Computed properties of Sc6C5N (C2/m)

Sc6C5N was derived from TiN (Fm-3m) by replacing 83.3% of the N by C in an ordered pattern, then replacing Ti by Sc.

Method
LDA: plane-wave DFT, gave the structure
PET-OMat-S: machine-learned potential, relaxed for itself
r2SCAN: meta-GGA DFT, relaxed for itself

Computing times, on virtual CPUs of a shared Intel Xeon (Granite Rapids) server
Method | k-points | One run
LDA | 8×8×7 | 3.8 min on 1 CPU
r2SCAN | 8×8×7 | 4.1 min on 2 CPUs
PET-OMat-S | n/a | under 1 s on 1 CPU
One run is the wall time to compute the 12-atom cell from scratch, at fixed geometry with those k-points, plus any analysis of its bands, orbitals and charges, which differs between methods.

The density of states is a broadened average over interpolated bands, and can be 20% or more from the value at the Fermi level itself. The formation energy's elemental references include diamond-cubic C.

Structure
The crystal is monoclinic (C2/m). Its primitive cell in POSCAR format:
Sc6C5N
1.0
-2.2751 -2.281 4.5562
4.5562 -2.281 -2.2751
2.2887 4.5697 2.2887
C N Sc
5 1 6
Direct
0.2512 0.2488 0.75
0.9167 0.5833 0.75
0.5822 0.9178 0.75
0.0828 0.4172 0.25
0.7505 0.7495 0.25
0.4167 0.0833 0.25
0.01 0.0016 0.0039
0.6598 0.3265 0.0086
0.3349 0.6766 0.0039
0.8234 0.1651 0.4961
0.4984 0.49 0.4961
0.1735 0.8402 0.4914

Properties
Property | LDA | PET-OMat-S | r2SCAN
Formation energy (eV/atom) | −0.557 | −0.476 | −0.632
Volume per atom (Å³) | 11.88 | 12.66 | 12.56
Bulk modulus (GPa) | n/a | 171 | n/a
Density of states within 0.4 eV of E_F (states/eV per atom) | 0.59 | n/a | 0.59

It has no band gap in LDA, and the states at the Fermi level are mainly C p and Sc d.

Stability
At 0 K, PET-OMat-S finds no imaginary vibration at the zone centre.